Relaxed structures: V2MnCo

In V2MnCo, every Co atom was replaced by Fe, Ni or Ru. Each began in the structure of V2MnCo, and the atoms and the lattice relaxed within its symmetry.

V2MnCo (P4/mmm), spin-polarized, relaxed in PBEsol (Quantum ESPRESSO):
{"group": "P4/mmm", "cell": {"a": 2.853, "c": 5.646}, "sites": [["Co", "1d", 0.5, 0.5, 0.5], ["Mn", "1c", 0.5, 0.5, 0], ["V", "2g", 0, 0, 0.2444]]}

V2MnFe (P4/mmm), spin-polarized, relaxed in vdW-DF-cx (SIESTA):
{"group": "P4/mmm", "cell": {"a": 2.852, "c": 5.671}, "sites": [["Fe", "1d", 0.5, 0.5, 0.5], ["Mn", "1c", 0.5, 0.5, 0], ["V", "2g", 0, 0, 0.2475]]}

V2MnNi (P4/mmm), unstable to distortion according to a learned potential, relaxed in vdW-DF-cx (SIESTA):
{"group": "P4/mmm", "cell": {"a": 2.903, "c": 5.565}, "sites": [["Mn", "1c", 0.5, 0.5, 0], ["Ni", "1d", 0.5, 0.5, 0.5], ["V", "2g", 0, 0, 0.2436]]}

V2MnRu (P4/mmm), relaxed in vdW-DF-cx (SIESTA):
{"group": "P4/mmm", "cell": {"a": 2.909, "c": 5.871}, "sites": [["Mn", "1c", 0.5, 0.5, 0], ["Ru", "1d", 0.5, 0.5, 0.5], ["V", "2g", 0, 0, 0.2342]]}

V2MnRu (P4/mmm), held on the lattice of V2MnCo, relaxed in PBEsol (Quantum ESPRESSO):
{"group": "P4/mmm", "cell": {"a": 2.853, "c": 5.646}, "sites": [["Mn", "1c", 0.5, 0.5, 0], ["Ru", "1d", 0.5, 0.5, 0.5], ["V", "2g", 0, 0, 0.2336]]}

V2MnRu (P4/mmm), held on the lattice of V2MnCo, relaxed in vdW-DF-cx (SIESTA):
{"group": "P4/mmm", "cell": {"a": 2.866, "c": 5.66}, "sites": [["Mn", "1c", 0.5, 0.5, 0], ["Ru", "1d", 0.5, 0.5, 0.5], ["V", "2g", 0, 0, 0.2341]]}
